Computed properties of Ir3PtNiSi5 (P4mm)

Ir3PtNiSi5 was derived from Co3PtNiSi5 (P4mm; itself made from CoSi by substitution) by replacing Co by Ir.

Structure relaxed by PBE in a DFT program. Relaxed separately: the machine-learned potential PET-OMat-S.

Computing times, on virtual CPUs of a shared Intel Xeon (Granite Rapids) server
Method | k-points | One run
PBE | 11×11×2 | 70 s on 1 CPU
r2SCAN | 11×11×2 | 71 s on 1 CPU
PET-OMat-S | n/a | under 1 s on 1 CPU
One run is the wall time to compute the 10-atom cell from scratch, at fixed geometry with those k-points, plus any analysis of its bands, orbitals and charges, which differs between methods.

A machine-learned potential finds that this structure, once disturbed, distorts and gains at least 217 meV per atom. The density of states is a broadened average over interpolated bands, and can be 20% or more from the value at the Fermi level itself. The properties listed below are for a state with no moment on Ni.

Method | Formation energy (eV/atom) | Volume per atom (Å³) | Density of states at E_F (states/eV per atom)
PBE | −0.269 | 13.26 | 0.52
PET-OMat-S | −0.277 | 13.29 | n/a

It has no band gap in PBE.

At 0 K, PET-OMat-S finds it unstable, with imaginary vibration at the zone centre (down to 49i cm⁻¹).

data_Ir3PtNiSi5
_symmetry_space_group_name_H-M 'P4mm'
_symmetry_Int_Tables_number 99
_cell_length_a 2.866
_cell_length_b 2.866
_cell_length_c 16.152
_cell_angle_alpha 90
_cell_angle_beta 90
_cell_angle_gamma 90
loop_
_atom_site_label
_atom_site_fract_x
_atom_site_fract_y
_atom_site_fract_z
Si1 0.5 0.5 0.0981
Si2 0.5 0.5 0.3018
Si3 0.5 0.5 0.5174
Si4 0.5 0.5 0.6903
Si5 0.5 0.5 0.893
Ir1 0 0 0.9963
Ir2 0 0 0.1999
Ir3 0 0 0.788
Ni1 0 0 0.6048
Pt1 0 0 0.4104